Computed properties of Y3NbRu4 (P4/mmm)

The starting structure is a calculated one from the Alexandria database (agm005983148).

Structure relaxed by r2SCAN in our DFT code. Also run on that structure: the hybrid HSE06 (our DFT code). Relaxed separately: PBEsol (our DFT code) and the machine-learned potential PET-OMat-S.

Computing times, on virtual CPUs of a shared AMD EPYC server
Method | k-points | One run
r2SCAN (our DFT code) | 12×12×3 | 56 s on 1 CPU
r2SCAN (VASP) | 12×12×3 | not given
PBEsol (our DFT code) | 12×12×3 | 41 s on 1 CPU
HSE06 (our DFT code) | 11×11×3 | 75 s on 8 CPUs
HISS (our DFT code) | 11×11×3 | 48 s on 8 CPUs
PET-OMat-S | n/a | under 1 s on 1 CPU
One run is the wall time to compute the 8-atom cell from scratch, at fixed geometry with those k-points, plus any analysis of its bands, orbitals and charges, which differs between methods.

HSE06 tends to make a metal's bands too wide and its moments too large, so a GGA is often nearer to measurement. The density of states is a broadened average over interpolated bands, and can be 20% or more from the value at the Fermi level itself.

The crystal is tetragonal (P4/mmm). Its primitive cell in extended XYZ format, in Å:
8
Lattice="3.3027 0 0 0 3.3027 0 0 0 13.5768" pbc="T T T"
Y 0 0 0
Y 0 0 3.418
Y 0 0 10.159
Nb 0 0 6.788
Ru 1.651 1.651 1.745
Ru 1.651 1.651 11.832
Ru 1.651 1.651 5.334
Ru 1.651 1.651 8.243

Formation energy (eV/atom): r2SCAN gives −0.351, PBEsol gives −0.270, PET-OMat-S gives −0.292
Volume per atom (Å³): r2SCAN gives 18.51, PBEsol gives 17.99, PET-OMat-S gives 18.75
Bulk modulus (GPa): PBEsol gives 150, PET-OMat-S gives 131
Density of states at E_F (states/eV per atom): r2SCAN gives 0.39, HSE06 gives 0.32, PBEsol gives 0.45
Shear modulus (GPa): PBEsol gives 61, PET-OMat-S gives 56
Debye temperature from elasticity (K): PBEsol gives 334, PET-OMat-S gives 321
Highest phonon at Γ (cm⁻¹): PBEsol gives 257, PET-OMat-S gives 247

It has no band gap in r2SCAN. It has none in HSE06 or HISS either.

At 0 K, PBEsol finds no imaginary vibration at the zone centre.